Relaxed structures: LiYAuAl

In LiYAuAl, every Al atom was replaced by Ga, In or Tl. Each began in the structure of LiYAuAl, and the atoms and the lattice relaxed within its symmetry.

LiYAuAl (F-43m), relaxed in MS-B86bl (VASP):
{"group": "F-43m", "cell": {"a": 6.674}, "sites": [["Al", "4d", 0.25, 0.25, 0.75], ["Au", "4b", 0, 0, 0.5], ["Li", "4a", 0, 0, 0], ["Y", "4c", 0.25, 0.25, 0.25]]}

LiYAuGa (F-43m), relaxed in PBEsol (Quantum ESPRESSO):
{"group": "F-43m", "cell": {"a": 6.576}, "sites": [["Au", "4b", 0, 0, 0.5], ["Ga", "4d", 0.25, 0.25, 0.75], ["Li", "4a", 0, 0, 0], ["Y", "4c", 0.25, 0.25, 0.25]]}

LiYAuGa (F-43m), relaxed in LDA (GPAW):
{"group": "F-43m", "cell": {"a": 6.517}, "sites": [["Au", "4b", 0, 0, 0.5], ["Ga", "4d", 0.25, 0.25, 0.75], ["Li", "4a", 0, 0, 0], ["Y", "4c", 0.25, 0.25, 0.25]]}

LiYAuGa (F-43m), relaxed in MS-B86bl (VASP):
{"group": "F-43m", "cell": {"a": 6.641}, "sites": [["Au", "4b", 0, 0, 0.5], ["Ga", "4d", 0.25, 0.25, 0.75], ["Li", "4a", 0, 0, 0], ["Y", "4c", 0.25, 0.25, 0.25]]}

LiYAuIn (F-43m), relaxed in MS-B86bl (VASP):
{"group": "F-43m", "cell": {"a": 6.826}, "sites": [["Au", "4b", 0, 0, 0.5], ["In", "4d", 0.25, 0.25, 0.75], ["Li", "4a", 0, 0, 0], ["Y", "4c", 0.25, 0.25, 0.25]]}

LiYAuTl (F-43m), relaxed in MS-B86bl (VASP):
{"group": "F-43m", "cell": {"a": 6.867}, "sites": [["Au", "4b", 0, 0, 0.5], ["Li", "4a", 0, 0, 0], ["Tl", "4d", 0.25, 0.25, 0.75], ["Y", "4c", 0.25, 0.25, 0.25]]}

LiYAuIn (F-43m), held on the lattice of LiYAuAl, relaxed in MS-B86bl (VASP):
{"group": "F-43m", "cell": {"a": 6.674}, "sites": [["Au", "4b", 0, 0, 0.5], ["In", "4d", 0.25, 0.25, 0.75], ["Li", "4a", 0, 0, 0], ["Y", "4c", 0.25, 0.25, 0.25]]}
